Relaxed structures: Ti2Ga

The outermost plane of Ga on both faces of a (10-10) film of Ti2Ga was replaced by Ag, Sn or Tl. The film has 12 atoms in its cell. They relaxed, at the in-plane lattice that an earlier step gave it.

A (10-10) film of Ti2Ga, about 8 Å thick, relaxed in PBEsol:
12
Lattice="4.475 0 0 0 5.3869 0 0 0 19.4591" pbc="T T F"
Ga 0 1.347 6.525
Ti 0 4.04 6.501
Ti 2.237 2.741 7.784
Ti 2.237 5.339 7.784
Ti 0 1.347 9.07
Ga 0 4.04 9.072
Ga 2.237 1.347 10.387
Ti 2.237 4.04 10.389
Ti 0 0.048 11.675
Ti 0 2.645 11.675
Ga 2.237 4.04 12.935
Ti 2.237 1.347 12.958

A (10-10) film of Ti2Ga, about 8 Å thick, with Ag for the outermost Ga, relaxed in PBEsol:
12
Lattice="4.475 0 0 0 5.3869 0 0 0 19.4579" pbc="T T F"
Ti 0 4.04 6.439
Ag 0 1.347 6.478
Ti 2.237 2.787 7.822
Ti 2.237 5.293 7.822
Ga 0 4.04 9.026
Ti 0 1.347 9.075
Ga 2.237 1.347 10.432
Ti 2.237 4.04 10.383
Ti 0 0.094 11.636
Ti 0 2.599 11.636
Ti 2.237 1.347 13.019
Ag 2.237 4.04 12.98

A (10-10) film of Ti2Ga, about 8 Å thick, with Sn for the outermost Ga, spin-polarized, relaxed in PBEsol:
12
Lattice="4.475 0 0 0 5.3869 0 0 0 19.4579" pbc="T T F"
Sn 0 1.347 6.203
Ti 0 4.04 6.526
Ti 2.237 2.766 7.816
Ti 2.237 5.315 7.816
Ti 0 1.347 9.021
Ga 0 4.04 9.088
Ga 2.237 1.347 10.37
Ti 2.237 4.04 10.436
Ti 0 0.072 11.642
Ti 0 2.621 11.642
Ti 2.237 1.347 12.932
Sn 2.237 4.04 13.255

A (10-10) film of Ti2Ga, about 8 Å thick, with Tl for the outermost Ga, relaxed in PBEsol:
12
Lattice="4.475 0 0 0 5.3869 0 0 0 19.4579" pbc="T T F"
Tl 0 1.347 6.163
Ti 0 4.04 6.503
Ti 2.237 2.817 7.868
Ti 2.237 5.263 7.868
Ti 0 1.347 8.978
Ga 0 4.04 9.087
Ga 2.237 1.347 10.371
Ti 2.237 4.04 10.479
Ti 0 0.124 11.59
Ti 0 2.57 11.59
Ti 2.237 1.347 12.955
Tl 2.237 4.04 13.295
